Tetragonal Ta3W2Co from first principles

Ta3W2Co was derived from Ta3W2Mo (P4/mmm) by replacing Mo by Co.

Method
We optimised the atoms and lattice with plane-wave r2SCAN in our DFT code, keeping the symmetry. For comparison we relaxed it with the hybrid HSE06 (our DFT code) and PBEsol (our DFT code).

Computing times, on virtual CPUs of a shared Intel Xeon server
Method | k-points | One run
r2SCAN (our DFT code) | 11×11×4 | 62 s on 1 CPU
PBEsol (our DFT code) | 11×11×4 | 52 s on 1 CPU
r2SCAN (our DFT code, second run) | 11×11×4 | 2.3 min on 1 CPU
HSE06 (our DFT code) | 9×9×3 | 2 min on 2 CPUs
HSE03 (our DFT code) | 9×9×3 | 99 s on 2 CPUs
RPA@r2SCAN (VASP) | n/a | not given
One run is the wall time to compute the 6-atom cell from scratch, at fixed geometry with those k-points, plus any analysis of its bands, orbitals and charges, which differs between methods. The RPA's time for a cell covers about twenty starts of its program, on the primitive cell and several k-meshes, which count as one run.

The properties listed below are for a state with no moment on Co. HSE06 tends to make a metal's bands too wide and its moments too large, so a GGA is often nearer to measurement. The density of states is a broadened average over interpolated bands, and can be 20% or more from the value at the Fermi level itself.

Structure
The crystal is tetragonal (P4/mmm). Its primitive cell in extended XYZ format, in Å:
6
Lattice="3.1936 0 0 0 3.1936 0 0 0 9.3898" pbc="T T T"
Co 1.597 1.597 4.695
Ta 0 0 0
Ta 0 0 3.213
Ta 0 0 6.176
W 1.597 1.597 1.638
W 1.597 1.597 7.752

Properties
Property | Method and value
Formation energy (eV/atom) | r2SCAN gives −0.048, HSE06 gives 0.022, PBEsol gives −0.089
Volume per atom (Å³) | r2SCAN gives 15.96, HSE06 gives 15.92, PBEsol gives 15.70
Bulk modulus (GPa) | HSE06 gives 250, PBEsol gives 254
Density of states at E_F (states/eV per atom) | r2SCAN gives 0.76, HSE06 gives 0.52, PBEsol gives 0.85
Shear modulus (GPa) | HSE06 gives 80, PBEsol gives 81
Debye temperature from elasticity (K) | HSE06 gives 290, PBEsol gives 291

It has no band gap in r2SCAN, and the states at the Fermi level are mainly Ta d, W d and Co d. It has none in HSE06 or HSE03 either. The machine-learned potential SevenNet-l3i5 disagrees on the shear modulus, giving 53 GPa.

Stability
At 0 K, r2SCAN finds no imaginary vibration at the zone centre, though the machine-learned potential SevenNet-l3i5 finds it unstable, with imaginary vibration in a supercell of 24 atoms (down to 58i cm⁻¹). The RPA's numerical error is about 5 meV per atom in a crystal with a clear gap and 15 in one without, or at times three times that, so it doesn't resolve smaller differences. Its formation energies count from magnetic elements whose own energies can be 0.1 to 0.2 eV per atom off. In RPA@r2SCAN (VASP), at the r2SCAN geometry, this crystal's formation energy from the elements is −0.068 eV/atom.